SnGe2STe2 (P3m1)

The starting structure is that of GeTe (R3m), with 1/3 of the Te replaced by S and 1/3 of the Ge replaced by Sn in one ordered arrangement.

The geometry is from r2SCAN (our DFT code, 500 eV cutoff) under symmetry constraints. Single-point runs followed with the hybrid HSE06 (VASP).

Computing times, on virtual CPUs of a shared AMD EPYC server
Method | k-points | One run
r2SCAN (our DFT code) | 7×7×3 | 38 s on 1 CPU
r2SCAN-L (VASP) | 7×7×3 | not given
rSCAN (GPAW) | 7×7×3 | not given
HSE06 (VASP) | 4×4×2 | not given
One run is the wall time to compute the 6-atom cell from scratch, at fixed geometry with those k-points, plus any analysis of its bands, orbitals and charges, which differs between methods.

Spin-orbit coupling is left out of the properties listed below, though the crystal holds Te. The formation energy's elemental references include the S8 molecule. For the thermal conductivity, force constants were fitted to randomly displaced supercells, with k-meshes of their own, for the phonons' Boltzmann equation with three-phonon, four-phonon and isotope scattering. The crystal is perfect, ordered and at its 0 K volume, and conduction and scattering by electrons are left out. With r2SCAN or PBEsol, half of about 90 measured crystals came within a fifth and nine in ten within a factor of 2, not counting the softest and most anharmonic, for which no value is given. Heat that tunnels between modes is added, by Wigner's formula. A random alloy can conduct several times less than an ordered one, and tens of times less if its masses differ widely. A learned potential lacks long-range dipole forces, and is typically 10 to 25% from DFT.

Property | r2SCAN | HSE06
Band gap (eV) | 0.64 | 0.80
Formation energy (eV/atom) | −0.150 | n/a
Volume per atom (Å³) | 27.34 | n/a
Mean lattice thermal conductivity at 300 K (W/(m K)) | 1.73 | n/a

In r2SCAN the conduction edge is mainly Ge p and Sn p. With a new fit of force constants to other supercells, with denser k-meshes, and a denser mesh of phonons, r2SCAN gives a mean lattice thermal conductivity at 300 K of 1.88 W/(m K). PBEsol in our DFT code disagrees on the band gap, giving 0.32 eV. The hybrid M05 in the program VASP has no result, as it failed a test of convergence.

The polar vibrations of monochalcogenides of Ge, Sn or Pb are sensitive to the pseudopotential, the basis and, with a narrow gap or none, the k-mesh. Under one functional, two programs can differ on them by tens of cm⁻¹, and even on whether the cell is stable, so a difference between methods needn't come from the functional. At 0 K, r2SCAN finds no imaginary vibration at the zone centre.

data_SnGe2STe2
_symmetry_space_group_name_H-M 'P3m1'
_symmetry_Int_Tables_number 156
_cell_length_a 4.153
_cell_length_b 4.153
_cell_length_c 10.981
_cell_angle_alpha 90
_cell_angle_beta 90
_cell_angle_gamma 120
loop_
_atom_site_label
_atom_site_fract_x
_atom_site_fract_y
_atom_site_fract_z
S1 0.3333 0.6667 0.817
Ge1 0 0 0.0042
Ge2 0.3333 0.6667 0.3427
Sn1 0.6667 0.3333 0.7012
Te1 0.6667 0.3333 0.138
Te2 0 0 0.476